TiNb2N3 (P63/mmc)

TiNb2N3 was modelled from TaNb2N3 (P63/mmc; itself made from NbN by substitution) by replacing Ta by Ti.

We optimised the atoms and lattice with plane-wave r2SCAN in our DFT code, keeping the symmetry. For comparison we relaxed it with PBEsol (our DFT code).

Computing times, on virtual CPUs of a shared AMD EPYC server
Method | k-points | One run
r2SCAN (our DFT code) | 13×13×2 | 38 s on 1 CPU
PBEsol (our DFT code) | 13×13×2 | 18 s on 1 CPU
SCAN (VASP) | 13×13×2 | not given
HSE06 (our DFT code) | 12×12×2 | 34 s on 6 CPUs
HISS (our DFT code) | 12×12×2 | 31 s on 6 CPUs
One run is the wall time to compute the 12-atom cell from scratch, at fixed geometry with those k-points, plus any analysis of its bands, orbitals and charges, which differs between methods.

The resistivity is only the part that phonons cause in a perfect, ordered crystal, by the Boltzmann equation with harmonic phonons and no thermal expansion. In tests, half of 74 compounds measured 1.1 to 2 times r2SCAN's value, or 1.2 to 2.1 times PBEsol's, in part from their defects. A quarter measured more, carbides often several times as much, and a few about a third less than was computed. The mean over directions is the inverse of the mean conductivity, and is near a polycrystal's value.

The crystal is hexagonal (P63/mmc). Its primitive cell in POSCAR format:
TiNb2N3
1.0
2.9574 0 0
-1.4787 2.5612 0
0 0 16.2892
N Nb Ti
6 4 2
Direct
0 0 0
0 0 0.8307
0 0 0.3307
0 0 0.1693
0 0 0.6693
0 0 0.5
0.6667 0.3333 0.0862
0.3333 0.6667 0.9138
0.6667 0.3333 0.4138
0.3333 0.6667 0.5862
0.3333 0.6667 0.25
0.6667 0.3333 0.75

At 0 K, r2SCAN finds no imaginary vibration in a supercell of 600 atoms.

Formation energy (eV/atom): r2SCAN gives −1.488, PBEsol gives −1.495
Volume per atom (Å³): r2SCAN gives 10.28, PBEsol gives 10.07
Resistivity from phonons at 300 K (mean over directions), in μΩ cm: r2SCAN gives 48.0, PBEsol gives 25.3
Bulk modulus (GPa): PBEsol gives 324

It has no band gap in r2SCAN, and the states at the Fermi level are mainly Ti d and Nb d. It has none in HSE06 or HISS either.